Relaxed structures: HfN

In HfN, one Hf atom in 16 was replaced by Nb, Mo or Ta. All runs used one cell of 32 atoms, in which the atoms and the lattice relaxed.

HfN (F-43m), relaxed in PBE (VASP):
{"group": "F-43m", "cell": {"a": 4.907}, "sites": [["Hf", "4a", 0, 0, 0], ["N", "4c", 0.25, 0.25, 0.25]]}

Nb substituting for Hf in HfN (F-43m), 1 in 16, relaxed in PBE (VASP):
{"group": "I-43m", "cell": {"a": 9.797}, "sites": [["Hf", "6b", 0, 0, 0.5], ["Hf", "24g", 0.0023, 0.2482, 0.2482], ["N", "8c", 0.1246, 0.1246, 0.8754], ["N", "24g", 0.1229, 0.3745, 0.6255], ["Nb", "2a", 0, 0, 0]]}

Mo substituting for Hf in HfN (F-43m), 1 in 16, relaxed in PBE (VASP):
32
Lattice="4.9 4.8943 4.8943 4.8943 -4.8954 4.9011 4.8886 -4.8886 -4.8886" pbc="T T T"
Hf 4.834 -2.522 -2.516
Hf 7.324 -4.913 -2.408
N 8.552 -3.657 -1.219
N 6.076 -1.227 -1.221
Hf 7.306 -2.439 -0.015
Hf 4.87 -0.013 -0.007
Mo 9.574 0.206 0.212
N 8.553 -6.042 1.239
N 6.118 -3.666 1.245
N 11.012 -3.656 1.241
N 8.568 -1.307 1.227
N 3.652 -1.231 1.235
N 1.3 1.211 1.217
N 6.037 1.227 1.233
Hf 7.413 0.052 2.378
Hf 7.288 -4.912 2.504
Hf 12.2 -4.916 2.469
Hf 4.912 -2.418 2.46
Hf 9.806 -2.441 2.489
Hf 4.907 2.493 2.499
N 8.546 -3.667 3.676
N 6.119 -1.192 3.673
N 11.014 -1.228 3.715
N 6.093 3.694 3.699
N 8.559 1.226 3.754
Hf 7.329 -2.42 4.882
Hf 4.906 0.014 4.888
Hf 9.801 -0.014 4.921
Hf 7.293 2.491 4.884
Hf 12.307 -2.523 4.959
N 8.557 -1.232 6.138
N 8.574 1.215 8.489

Ta substituting for Hf in HfN (F-43m), 1 in 16, relaxed in PBE (VASP):
{"group": "I-43m", "cell": {"a": 9.794}, "sites": [["Hf", "6b", 0, 0, 0.5], ["Hf", "24g", 0.0018, 0.2487, 0.2487], ["N", "8c", 0.1223, 0.1223, 0.8777], ["N", "24g", 0.1235, 0.3744, 0.6256], ["Ta", "2a", 0, 0, 0]]}
